TaW2Mo2N5 (P-6m2)

The starting structure is that of WN (P-6m2), with 2/5 of the W replaced by Mo and 1/5 of the W replaced by Ta in one ordered arrangement.

The geometry is from PBE (our DFT code, 420 eV cutoff) under symmetry constraints. Values from the machine-learned potential PET-OMat-S and r2SCAN (our DFT code) follow a separate relaxation.

Computing times, on virtual CPUs of a shared Intel Xeon (Granite Rapids) server
Method | k-points | One run
PBE (our DFT code) | 14×14×3 | 58 s on 1 CPU
r2SCAN (our DFT code) | 14×14×3 | 46 s on 1 CPU
PET-OMat-S | n/a | under 1 s on 1 CPU
One run is the wall time to compute the 10-atom cell from scratch, at fixed geometry with those k-points, plus any analysis of its bands, orbitals and charges, which differs between methods.

The density of states is a broadened average over interpolated bands, and can be 20% or more from the value at the Fermi level itself.

The crystal is hexagonal (P-6m2). Its primitive cell in POSCAR format:
TaW2Mo2N5
1.0
2.8907 0 0
-1.4454 2.5034 0
0 0 14.3841
N Mo Ta W
5 2 1 2
Direct
0.6667 0.3333 0
0.6667 0.3333 0.1974
0.6667 0.3333 0.3998
0.6667 0.3333 0.6002
0.6667 0.3333 0.8026
0 0 0.2993
0 0 0.7007
0 0 0.5
0 0 0.1005
0 0 0.8995

Property | Method and value
Formation energy (eV/atom) | PBE gives −0.357, PET-OMat-S gives −0.473, r2SCAN gives −0.473
Bulk modulus (GPa) | PBE gives 350, PET-OMat-S gives 348
Density of states within 0.4 eV of E_F (states/eV per atom) | PBE gives 0.50, r2SCAN gives 0.48
Shear modulus (GPa) | PBE gives 169, PET-OMat-S gives 138

Local-orbital PBEsol in the program SIESTA disagrees on the formation energy, giving −0.795 eV/atom.

At 0 K, PBE finds no imaginary vibration at the zone centre.